Relaxed structures: LiHg3

In strained LiHg3, one Li atom in 6 was replaced by Cu, Ag or Cd. All runs used one cell of 24 atoms, in which the atoms and the lattice normal to the strained plane relaxed.

LiHg3 (P63/mmc), under +1.2% of biaxial strain in the (0001) plane, relaxed in PBEsol:
{"group": "P6_3/mmc", "cell": {"a": 6.318, "c": 4.71}, "sites": [["Hg", "6h", 0.1713, 0.3426, 0.25], ["Li", "2d", "1/3", "2/3", 0.75]]}

Cu substituting for Li in LiHg3 (P63/mmc), under +1.2% of biaxial strain in the (0001) plane, 1 in 6, relaxed in PBEsol:
{"group": "R32", "cell": {"a": 10.942, "c": 13.943}, "sites": [["Cu", "3b", 0, 0, 0.5], ["Hg", "9d", 0, 0.1616, 0], ["Hg", "9e", 0, 0.4986, 0.5], ["Hg", "18f", 0.0013, 0.1611, 0.6604], ["Hg", "18f", 0.0067, 0.5118, 0.8357], ["Li", "6c", 0, 0, 0.1687], ["Li", "9d", 0, 0.6714, 0]]}

Ag substituting for Li in LiHg3 (P63/mmc), under +1.2% of biaxial strain in the (0001) plane, 1 in 6, relaxed in PBEsol:
{"group": "R32", "cell": {"a": 10.942, "c": 14.148}, "sites": [["Ag", "3b", 0, 0, 0.5], ["Hg", "9d", 0, 0.1621, 0], ["Hg", "9e", 0, 0.5034, 0.5], ["Hg", "18f", 0.0002, 0.1633, 0.3329], ["Hg", "18f", 0.0022, 0.507, 0.8333], ["Li", "6c", 0, 0, 0.1659], ["Li", "9d", 0, 0.6681, 0]]}

Cd substituting for Li in LiHg3 (P63/mmc), under +1.2% of biaxial strain in the (0001) plane, 1 in 6, relaxed in PBEsol:
{"group": "R32", "cell": {"a": 10.942, "c": 14.34}, "sites": [["Cd", "3b", 0, 0, 0.5], ["Hg", "9d", 0, 0.1609, 0], ["Hg", "9e", 0, 0.503, 0.5], ["Hg", "18f", 0.0003, 0.1655, 0.6685], ["Hg", "18f", 0.005, 0.5084, 0.8324], ["Li", "6c", 0, 0, 0.1671], ["Li", "9d", 0, 0.6674, 0]]}
